Relaxed structures: MnFe5Ga4

Shear strain was applied to MnFe5Ga4 between [100] and [001]. The strain is the decrease of the right angle between them, in hundredths of a radian. Only the atoms relaxed in the strained cells.

MnFe5Ga4 (P4/mmm), spin-polarized, relaxed in PBEsol (GPAW) (doubtful):
{"group": "P4/mmm", "cell": {"a": 2.845, "c": 14.326}, "sites": [["Fe", "1d", 0.5, 0.5, 0.5], ["Fe", "2h", 0.5, 0.5, 0.0928], ["Fe", "2h", 0.5, 0.5, 0.2974], ["Ga", "2g", 0, 0, 0.1953], ["Ga", "2g", 0, 0, 0.3988], ["Mn", "1a", 0, 0, 0]]}

MnFe5Ga4 (P4/mmm), spin-polarized, relaxed in HSE06 (our DFT code) (doubtful):
{"group": "P4/mmm", "cell": {"a": 3.235, "c": 13.636}, "sites": [["Fe", "1d", 0.5, 0.5, 0.5], ["Fe", "2h", 0.5, 0.5, 0.1037], ["Fe", "2h", 0.5, 0.5, 0.3037], ["Ga", "2g", 0, 0, 0.1988], ["Ga", "2g", 0, 0, 0.4002], ["Mn", "1a", 0, 0, 0]]}

MnFe5Ga4 (P4/mmm), +1.12% shear strain between [100] and [001], spin-polarized, relaxed in PBEsol (GPAW) (doubtful):
{"group": "P2/m", "cell": {"a": 2.845, "b": 2.845, "c": 14.327, "beta": 90.64}, "sites": [["Fe", "1h", 0.5, 0.5, 0.5], ["Fe", "2n", 0.4995, 0.5, 0.9072], ["Fe", "2n", 0.4998, 0.5, 0.7026], ["Ga", "2m", 0.0001, 0, 0.3988], ["Ga", "2m", 0.0006, 0, 0.1953], ["Mn", "1a", 0, 0, 0]]}

MnFe5Ga4 (P4/mmm), +1.12% shear strain between [100] and [001], spin-polarized, relaxed in HSE06 (our DFT code) (doubtful):
{"group": "P2/m", "cell": {"a": 3.162, "b": 3.161, "c": 13.916, "beta": 90.65}, "sites": [["Fe", "1h", 0.5, 0.5, 0.5], ["Fe", "2n", 0.4981, 0.5, 0.8954], ["Fe", "2n", 0.4996, 0.5, 0.6959], ["Ga", "2m", 0.0003, 0, 0.6], ["Ga", "2m", 0.0018, 0, 0.1986], ["Mn", "1a", 0, 0, 0]]}

MnFe5Ga4 (P4/mmm), +2.25% shear strain between [100] and [001], spin-polarized, relaxed in PBEsol (GPAW) (doubtful):
{"group": "P2/m", "cell": {"a": 2.845, "b": 2.845, "c": 14.328, "beta": 91.29}, "sites": [["Fe", "1h", 0.5, 0.5, 0.5], ["Fe", "2n", 0.499, 0.5, 0.9072], ["Fe", "2n", 0.4997, 0.5, 0.7026], ["Ga", "2m", 0.0001, 0, 0.3988], ["Ga", "2m", 0.0012, 0, 0.1953], ["Mn", "1a", 0, 0, 0]]}

MnFe5Ga4 (P4/mmm), +2.25% shear strain between [100] and [001], spin-polarized, relaxed in HSE06 (our DFT code) (doubtful):
{"group": "P2/m", "cell": {"a": 3.162, "b": 3.161, "c": 13.917, "beta": 91.3}, "sites": [["Fe", "1h", 0.5, 0.5, 0.5], ["Fe", "2n", 0.4963, 0.5, 0.8954], ["Fe", "2n", 0.4992, 0.5, 0.6959], ["Ga", "2m", 0.0004, 0, 0.6], ["Ga", "2m", 0.0037, 0, 0.1986], ["Mn", "1a", 0, 0, 0]]}

MnFe5Ga4 (P4/mmm), +3.38% shear strain between [100] and [001], spin-polarized, relaxed in PBEsol (GPAW) (doubtful):
{"group": "P2/m", "cell": {"a": 2.846, "b": 2.845, "c": 14.329, "beta": 91.94}, "sites": [["Fe", "1h", 0.5, 0.5, 0.5], ["Fe", "2n", 0.4986, 0.5, 0.9073], ["Fe", "2n", 0.4995, 0.5, 0.7026], ["Ga", "2m", 0.0002, 0, 0.3988], ["Ga", "2m", 0.0018, 0, 0.1953], ["Mn", "1a", 0, 0, 0]]}

MnFe5Ga4 (P4/mmm), +3.38% shear strain between [100] and [001], spin-polarized, relaxed in HSE06 (our DFT code) (doubtful):
{"group": "P2/m", "cell": {"a": 3.162, "b": 3.161, "c": 13.919, "beta": 91.95}, "sites": [["Fe", "1h", 0.5, 0.5, 0.5], ["Fe", "2n", 0.4946, 0.5, 0.8953], ["Fe", "2n", 0.499, 0.5, 0.6958], ["Ga", "2m", 0.0006, 0, 0.6], ["Ga", "2m", 0.0053, 0, 0.1985], ["Mn", "1a", 0, 0, 0]]}
